Relaxed structures: KLaH2

In KLaH2, every La atom was replaced by Pr or Er. Each began in the structure of KLaH2, and the atoms and the lattice relaxed within its symmetry.

KLaH2 (P-3m1), unstable to distortion according to a learned potential, relaxed in PBEsol:
{"group": "P-3m1", "cell": {"a": 3.588, "c": 6.958}, "sites": [["H", "2d", "1/3", "2/3", 0.2062], ["K", "1b", 0, 0, 0.5], ["La", "1a", 0, 0, 0]]}

KErH2 (P-3m1), held on the lattice of KLaH2, spin-polarized, relaxed in PBEsol:
{"group": "P-3m1", "cell": {"a": 3.588, "c": 6.957}, "sites": [["Er", "1a", 0, 0, 0], ["H", "2d", "1/3", "2/3", 0.1412], ["K", "1b", 0, 0, 0.5]]}
